Relaxed structures: Mo4SSe7

Biaxial strain was applied to Mo4SSe7 in the (0001) plane. Positive strain is tensile. The atoms and the rest of the lattice relaxed, so that the only stress is the imposed one.

Mo4SSe7 (P3m1), relaxed in r2SCAN+D3(BJ) (VASP):
{"group": "P3m1", "cell": {"a": 3.285, "c": 25.829}, "sites": [["Mo", "1a", 0, 0, 0.3765], ["Mo", "1a", 0, 0, 0.8722], ["Mo", "1c", "2/3", "1/3", 0.1243], ["Mo", "1c", "2/3", "1/3", 0.6293], ["S", "1a", 0, 0, 0.6875], ["Se", "1a", 0, 0, 0.0599], ["Se", "1a", 0, 0, 0.1887], ["Se", "1a", 0, 0, 0.5644], ["Se", "1c", "2/3", "1/3", 0.312], ["Se", "1c", "2/3", "1/3", 0.4408], ["Se", "1c", "2/3", "1/3", 0.8078], ["Se", "1c", "2/3", "1/3", 0.9366]]}

Mo4SSe7 (P3m1), relaxed in rev-vdW-DF2 (VASP):
{"group": "P3m1", "cell": {"a": 3.285, "c": 25.87}, "sites": [["Mo", "1a", 0, 0, 0.3765], ["Mo", "1a", 0, 0, 0.8721], ["Mo", "1c", "2/3", "1/3", 0.1243], ["Mo", "1c", "2/3", "1/3", 0.6294], ["S", "1a", 0, 0, 0.688], ["Se", "1a", 0, 0, 0.0592], ["Se", "1a", 0, 0, 0.1893], ["Se", "1a", 0, 0, 0.5638], ["Se", "1c", "2/3", "1/3", 0.3114], ["Se", "1c", "2/3", "1/3", 0.4416], ["Se", "1c", "2/3", "1/3", 0.8071], ["Se", "1c", "2/3", "1/3", 0.9372]]}

Mo4SSe7 (P3m1), -2% biaxial strain in the (0001) plane, relaxed in r2SCAN+D3(BJ) (VASP):
{"group": "P3m1", "cell": {"a": 3.219, "c": 26.065}, "sites": [["Mo", "1a", 0, 0, 0.3765], ["Mo", "1a", 0, 0, 0.8721], ["Mo", "1c", "2/3", "1/3", 0.1243], ["Mo", "1c", "2/3", "1/3", 0.6293], ["S", "1a", 0, 0, 0.6878], ["Se", "1a", 0, 0, 0.0596], ["Se", "1a", 0, 0, 0.189], ["Se", "1a", 0, 0, 0.5642], ["Se", "1c", "2/3", "1/3", 0.3118], ["Se", "1c", "2/3", "1/3", 0.4412], ["Se", "1c", "2/3", "1/3", 0.8074], ["Se", "1c", "2/3", "1/3", 0.9368]]}

Mo4SSe7 (P3m1), -2% biaxial strain in the (0001) plane, relaxed in rev-vdW-DF2 (VASP):
{"group": "P3m1", "cell": {"a": 3.219, "c": 26.12}, "sites": [["Mo", "1a", 0, 0, 0.3766], ["Mo", "1a", 0, 0, 0.872], ["Mo", "1c", "2/3", "1/3", 0.1243], ["Mo", "1c", "2/3", "1/3", 0.6294], ["S", "1a", 0, 0, 0.6883], ["Se", "1a", 0, 0, 0.0589], ["Se", "1a", 0, 0, 0.1897], ["Se", "1a", 0, 0, 0.5636], ["Se", "1c", "2/3", "1/3", 0.3112], ["Se", "1c", "2/3", "1/3", 0.4419], ["Se", "1c", "2/3", "1/3", 0.8066], ["Se", "1c", "2/3", "1/3", 0.9374]]}

Mo4SSe7 (P3m1), -1% biaxial strain in the (0001) plane, relaxed in r2SCAN+D3(BJ) (VASP):
{"group": "P3m1", "cell": {"a": 3.252, "c": 25.947}, "sites": [["Mo", "1a", 0, 0, 0.3765], ["Mo", "1a", 0, 0, 0.8722], ["Mo", "1c", "2/3", "1/3", 0.1243], ["Mo", "1c", "2/3", "1/3", 0.6293], ["S", "1a", 0, 0, 0.6877], ["Se", "1a", 0, 0, 0.0597], ["Se", "1a", 0, 0, 0.1889], ["Se", "1a", 0, 0, 0.5643], ["Se", "1c", "2/3", "1/3", 0.3119], ["Se", "1c", "2/3", "1/3", 0.441], ["Se", "1c", "2/3", "1/3", 0.8076], ["Se", "1c", "2/3", "1/3", 0.9367]]}

Mo4SSe7 (P3m1), -1% biaxial strain in the (0001) plane, relaxed in rev-vdW-DF2 (VASP):
{"group": "P3m1", "cell": {"a": 3.252, "c": 25.991}, "sites": [["Mo", "1a", 0, 0, 0.3766], ["Mo", "1a", 0, 0, 0.8721], ["Mo", "1c", "2/3", "1/3", 0.1243], ["Mo", "1c", "2/3", "1/3", 0.6294], ["S", "1a", 0, 0, 0.6882], ["Se", "1a", 0, 0, 0.059], ["Se", "1a", 0, 0, 0.1895], ["Se", "1a", 0, 0, 0.5637], ["Se", "1c", "2/3", "1/3", 0.3113], ["Se", "1c", "2/3", "1/3", 0.4418], ["Se", "1c", "2/3", "1/3", 0.8068], ["Se", "1c", "2/3", "1/3", 0.9373]]}

Mo4SSe7 (P3m1), +1% biaxial strain in the (0001) plane, relaxed in r2SCAN+D3(BJ) (VASP):
{"group": "P3m1", "cell": {"a": 3.318, "c": 25.724}, "sites": [["Mo", "1a", 0, 0, 0.3764], ["Mo", "1a", 0, 0, 0.8722], ["Mo", "1c", "2/3", "1/3", 0.1243], ["Mo", "1c", "2/3", "1/3", 0.6293], ["S", "1a", 0, 0, 0.6874], ["Se", "1a", 0, 0, 0.0601], ["Se", "1a", 0, 0, 0.1885], ["Se", "1a", 0, 0, 0.5646], ["Se", "1c", "2/3", "1/3", 0.3122], ["Se", "1c", "2/3", "1/3", 0.4406], ["Se", "1c", "2/3", "1/3", 0.808], ["Se", "1c", "2/3", "1/3", 0.9364]]}

Mo4SSe7 (P3m1), +1% biaxial strain in the (0001) plane, relaxed in rev-vdW-DF2 (VASP):
{"group": "P3m1", "cell": {"a": 3.318, "c": 25.757}, "sites": [["Mo", "1a", 0, 0, 0.3765], ["Mo", "1a", 0, 0, 0.8722], ["Mo", "1c", "2/3", "1/3", 0.1243], ["Mo", "1c", "2/3", "1/3", 0.6293], ["S", "1a", 0, 0, 0.6879], ["Se", "1a", 0, 0, 0.0594], ["Se", "1a", 0, 0, 0.1892], ["Se", "1a", 0, 0, 0.5639], ["Se", "1c", "2/3", "1/3", 0.3116], ["Se", "1c", "2/3", "1/3", 0.4414], ["Se", "1c", "2/3", "1/3", 0.8073], ["Se", "1c", "2/3", "1/3", 0.9371]]}

Mo4SSe7 (P3m1), +2% biaxial strain in the (0001) plane, relaxed in r2SCAN+D3(BJ) (VASP):
{"group": "P3m1", "cell": {"a": 3.35, "c": 25.624}, "sites": [["Mo", "1a", 0, 0, 0.3764], ["Mo", "1a", 0, 0, 0.8722], ["Mo", "1c", "2/3", "1/3", 0.1243], ["Mo", "1c", "2/3", "1/3", 0.6292], ["S", "1a", 0, 0, 0.6872], ["Se", "1a", 0, 0, 0.0603], ["Se", "1a", 0, 0, 0.1884], ["Se", "1a", 0, 0, 0.5647], ["Se", "1c", "2/3", "1/3", 0.3123], ["Se", "1c", "2/3", "1/3", 0.4405], ["Se", "1c", "2/3", "1/3", 0.8082], ["Se", "1c", "2/3", "1/3", 0.9363]]}

Mo4SSe7 (P3m1), +2% biaxial strain in the (0001) plane, relaxed in rev-vdW-DF2 (VASP):
{"group": "P3m1", "cell": {"a": 3.351, "c": 25.633}, "sites": [["Mo", "1a", 0, 0, 0.3765], ["Mo", "1a", 0, 0, 0.8722], ["Mo", "1c", "2/3", "1/3", 0.1243], ["Mo", "1c", "2/3", "1/3", 0.6293], ["S", "1a", 0, 0, 0.6878], ["Se", "1a", 0, 0, 0.0595], ["Se", "1a", 0, 0, 0.189], ["Se", "1a", 0, 0, 0.564], ["Se", "1c", "2/3", "1/3", 0.3117], ["Se", "1c", "2/3", "1/3", 0.4412], ["Se", "1c", "2/3", "1/3", 0.8074], ["Se", "1c", "2/3", "1/3", 0.937]]}

Mo4SSe7 (P3m1), +2% biaxial strain in the (0001) plane, other dimensions held, relaxed in r2SCAN+D3(BJ) (VASP):
{"group": "P3m1", "cell": {"a": 3.35, "c": 25.836}, "sites": [["Mo", "1a", 0, 0, 0.3764], ["Mo", "1a", 0, 0, 0.8723], ["Mo", "1c", "2/3", "1/3", 0.1243], ["Mo", "1c", "2/3", "1/3", 0.6293], ["S", "1a", 0, 0, 0.6868], ["Se", "1a", 0, 0, 0.0607], ["Se", "1a", 0, 0, 0.1879], ["Se", "1a", 0, 0, 0.5652], ["Se", "1c", "2/3", "1/3", 0.3128], ["Se", "1c", "2/3", "1/3", 0.4399], ["Se", "1c", "2/3", "1/3", 0.8087], ["Se", "1c", "2/3", "1/3", 0.9358]]}

Mo4SSe7 (P3m1), +2% biaxial strain in the (0001) plane, other dimensions held, relaxed in rev-vdW-DF2 (VASP):
{"group": "P3m1", "cell": {"a": 3.351, "c": 25.87}, "sites": [["Mo", "1a", 0, 0, 0.3765], ["Mo", "1a", 0, 0, 0.8722], ["Mo", "1c", "2/3", "1/3", 0.1243], ["Mo", "1c", "2/3", "1/3", 0.6294], ["S", "1a", 0, 0, 0.6873], ["Se", "1a", 0, 0, 0.06], ["Se", "1a", 0, 0, 0.1885], ["Se", "1a", 0, 0, 0.5646], ["Se", "1c", "2/3", "1/3", 0.3122], ["Se", "1c", "2/3", "1/3", 0.4407], ["Se", "1c", "2/3", "1/3", 0.808], ["Se", "1c", "2/3", "1/3", 0.9364]]}
